Li2HfMoO4 (P-6m2)

The starting structure is that of LiNbO2 (P6_3/mmc), with Nb replaced by equal parts of Hf and Mo in one ordered arrangement.

VASP relaxed the cell in PBEsol, with PBE PAW potentials (Li_sv, O, Mo_sv, Hf_pv), a 520 eV cutoff, Gaussian smearing of 0.1 eV. A copy was also relaxed with the machine-learned potential SevenNet-l3i5.

Computing times, on virtual CPUs of a shared server
Method | k-points | One run
PBEsol (VASP) | 16×16×4 | not given
r2SCAN (GPAW) | 16×16×4 | 3 min on 8 CPUs
SevenNet-l3i5 | n/a | 1 s on 1 CPU
One run is the wall time to compute the 8-atom cell from scratch, at fixed geometry with those k-points, plus any analysis of its bands, orbitals and charges, which differs between methods.

The density of states is a broadened average over interpolated bands, and can be 20% or more from the value at the Fermi level itself.

Hexagonal, P-6m2 (No. 187), with a = 2.913 Å, c = 10.470 Å
Li 2h (1/3, 2/3, 0.2376)
O 2i (2/3, 1/3, 0.1307), 2g (0, 0, 0.3775)
Mo 1f (2/3, 1/3, 1/2)
Hf 1a (0, 0, 0)

At 0 K, SevenNet-l3i5 finds no imaginary vibration in a supercell of 32 atoms.

Property | PBEsol | SevenNet-l3i5
Formation energy (eV/atom) | −2.243 | n/a
Volume per atom (Å³) | 9.62 | 10.33
Bulk modulus (GPa) | n/a | 111
Density of states at E_F (states/eV per atom) | 0.65 | n/a

It has no band gap in PBEsol, and the states at the Fermi level are mainly Mo d, Hf d and O p.